Relaxed structures: HfSnTe3S

Sheets with different numbers of (100) layers were taken from layered HfSnTe3S, stacked as in the bulk. Indices refer to the conventional cell of the ordered crystal (Pm). Each sheet stands free in vacuum, and its atoms and in-plane lattice relaxed.

HfSnTe3S (Pm), relaxed in PBE+D3(BJ) (VASP):
{"group": "Pm", "cell": {"a": 6.427, "b": 3.806, "c": 7.152, "beta": 90.15}, "sites": [["Hf", "1a", 0.9421, 0, 0.9855], ["S", "1b", 0.7614, 0.5, 0.8425], ["Sn", "1b", 0.036, 0.5, 0.4818], ["Te", "1a", 0.2736, 0, 0.7114], ["Te", "1a", 0.7259, 0, 0.3415], ["Te", "1b", 0.261, 0.5, 0.1373]]}

A sheet of HfSnTe3S (Pm), 1 layer, relaxed in PBE+D3(BJ) (VASP):
6
Lattice="7.0549 0 0 0 3.824 0 0 0 16.5222" pbc="T T F"
Te 4.993 0 6.467
Te 0.963 1.912 6.576
Sn 3.435 1.912 8.079
Hf 6.961 0 8.625
S 5.924 1.912 9.776
Te 2.416 0 10.045

A sheet of HfSnTe3S (Pm), 2 layers, relaxed in PBE+D3(BJ) (VASP):
12
Lattice="7.0896 0 0 0 3.8141 0 0 0 22.9614" pbc="T T F"
Te 5.031 0 6.457
Te 0.997 1.907 6.544
Sn 3.456 1.907 8.054
Hf 7.023 0 8.587
S 5.99 1.907 9.744
Te 2.438 0 10.03
Te 5.056 0 12.939
Te 0.961 1.907 13.052
Sn 3.453 1.907 14.5
Hf 6.994 0 15.116
S 5.965 1.907 16.267
Te 2.451 0 16.481
